Trigonal CsBaN3O6 from first principles

This crystal was derived from CsCaN3O6 (R3) by replacing Ca by Ba.

How was it computed?
Structure relaxed by r2SCAN in our DFT code. Relaxed separately: the hybrid HSE06 (our DFT code), PBEsol (our DFT code) and the hybrid r2SCAN0+SOC (our DFT code).

Computing times, on virtual CPUs of a shared AMD EPYC server
Method | k-points | One run
r2SCAN (our DFT code) | 5×5×5 | 59 s on 1 CPU
PBEsol (our DFT code) | 5×5×5 | 37 s on 1 CPU
r2SCAN+D4 (our DFT code) | 5×5×5 | 51 s on 1 CPU
r2SCAN-L (VASP) | 5×5×5 | not given
HSE06 (our DFT code) | 3×3×3 | 72 s on 1 CPU
r2SCAN0+SOC (our DFT code) | 3×3×3 | 4.4 min on 4 CPUs
One run is the wall time to compute the 11-atom cell from scratch, at fixed geometry with those k-points, plus any analysis of its bands, orbitals and charges, which differs between methods. Semilocal runs correct the energies, forces and stresses of HSE06 (our DFT code) and r2SCAN0+SOC (our DFT code) for a coarse k-mesh, and a single run's time leaves them out.

r2SCAN0 is a global hybrid on r2SCAN. r2SCAN0 typically makes a semiconductor's gap 0.7 eV too wide. The HSE06 k-mesh is coarse, which can put its gap about 0.05 eV off.

Where are the atoms?
The crystal is trigonal (R3). Its primitive cell in POSCAR format:
CsBaN3O6
1.0
3.9391 2.2742 3.8796
-3.9391 2.2742 3.8796
0 -4.5485 3.8796
N O Ba Cs
3 6 1 1
Direct
0.5721 0.9092 0.4827
0.4827 0.5721 0.9092
0.9092 0.4827 0.5721
0.369 0.9943 0.5182
0.5182 0.369 0.9943
0.9943 0.5182 0.369
0.4803 0.7206 0.04
0.04 0.4803 0.7206
0.7206 0.04 0.4803
0.4655 0.4655 0.4655
0.9612 0.9612 0.9612

What is known of its stability?
At 0 K, r2SCAN finds no imaginary vibration at the zone centre.

What does the calculation predict?
Property | r2SCAN | HSE06 | PBEsol | r2SCAN0+SOC
Band gap (eV) | 2.72 | 4.37 | 2.29 | 5.32
Formation energy (eV/atom) | −1.081 | −1.001 | −1.112 | n/a
Volume per atom (Å³) | 18.96 | 19.92 | 18.79 | 18.86
Mean static permittivity | 6.1 | n/a | 7.4 | n/a
Bulk modulus (GPa) | n/a | 14 | 16 | n/a
Harmonic-mean electron mass (m_e) | 5.854 | n/a | n/a | n/a
Long-wavelength refractive index | 1.53 | n/a | 1.58 | n/a
Shear modulus (GPa) | n/a | 4 | 5 | n/a
Debye temperature from elasticity (K) | n/a | 148 | 162 | n/a
Highest TO phonon at Γ (cm⁻¹) | 1369 | 1431 | 1344 | n/a

In r2SCAN the gap is indirect; the valence edge is mainly O p and N p; the conduction edge is mainly O p and N p.